Relaxed structures: BaCa3Zn2N4

In BaCa3Zn2N4, one N atom in 12 (site 2 of 4) was replaced by C or O. All runs used one cell of 30 atoms, in which the atoms and the lattice relaxed.

C substituting for N (site 2 of 4) in BaCa3Zn2N4 (Amm2), 1 in 12, spin-polarized, relaxed in PBE:
30
Lattice="5.3038 0 5.384 5.3126 6.3859 -2.7007 -5.3126 6.3859 2.7007" pbc="T T T"
Zn 0 0.01 0
N 0 1.888 0
Ca 0 4.315 0
Ca 5.311 4.323 0.001
Zn 2.664 6.455 0.014
N 2.691 8.296 -0.005
Ca 0 8.433 0
Ca 5.305 8.477 -0.025
C 0 10.907 0
N 2.606 4.635 0.066
Zn 2.652 0.069 2.692
N 2.652 1.91 2.692
Ca -2.639 4.312 2.705
Ca 2.652 4.297 2.692
Ca 7.943 4.312 2.679
N -0.021 4.441 2.73
N 5.325 4.441 2.654
Zn -0.002 6.287 2.712
Zn 5.306 6.287 2.672
N -0.006 8.126 2.685
N 5.31 8.126 2.699
Ba -2.655 8.416 2.695
Ba 2.652 8.427 2.692
Ba 7.959 8.416 2.689
N 2.652 11.015 2.692
N 2.698 4.635 5.318
Ca -0.007 4.323 5.383
Zn 2.64 6.455 5.37
N 2.613 8.296 5.389
Ca -0.002 8.477 5.409

O substituting for N (site 2 of 4) in BaCa3Zn2N4 (Amm2), 1 in 12, relaxed in PBE:
30
Lattice="5.339 0 5.396 5.336 6.3288 -2.695 -5.336 6.3288 2.695" pbc="T T T"
N 0 1.724 0
Ca 0 4.301 0
N 2.717 4.603 -0.034
Zn 2.67 6.435 -0.02
N 2.635 8.286 -0.001
Ca 0 8.386 0
Ca 5.358 8.368 -0.002
O 0 10.699 0
Zn 0 12.565 0
Ca 5.332 4.255 0.112
Zn 2.67 0.087 2.698
N 2.67 1.937 2.698
Ca -2.595 4.269 2.686
Ca 2.67 4.273 2.698
Ca 7.934 4.269 2.71
N -0.004 4.405 2.684
N 5.343 4.405 2.712
Zn -0.002 6.27 2.68
Zn 5.341 6.27 2.716
N -0.005 8.119 2.704
N 5.344 8.119 2.692
Ba -2.665 8.329 2.697
Ba 2.67 8.301 2.698
Ba 8.004 8.329 2.699
N 2.67 10.912 2.698
Ca 0.007 4.255 5.284
N 2.622 4.603 5.43
Zn 2.669 6.435 5.416
N 2.704 8.286 5.397
Ca -0.019 8.368 5.398
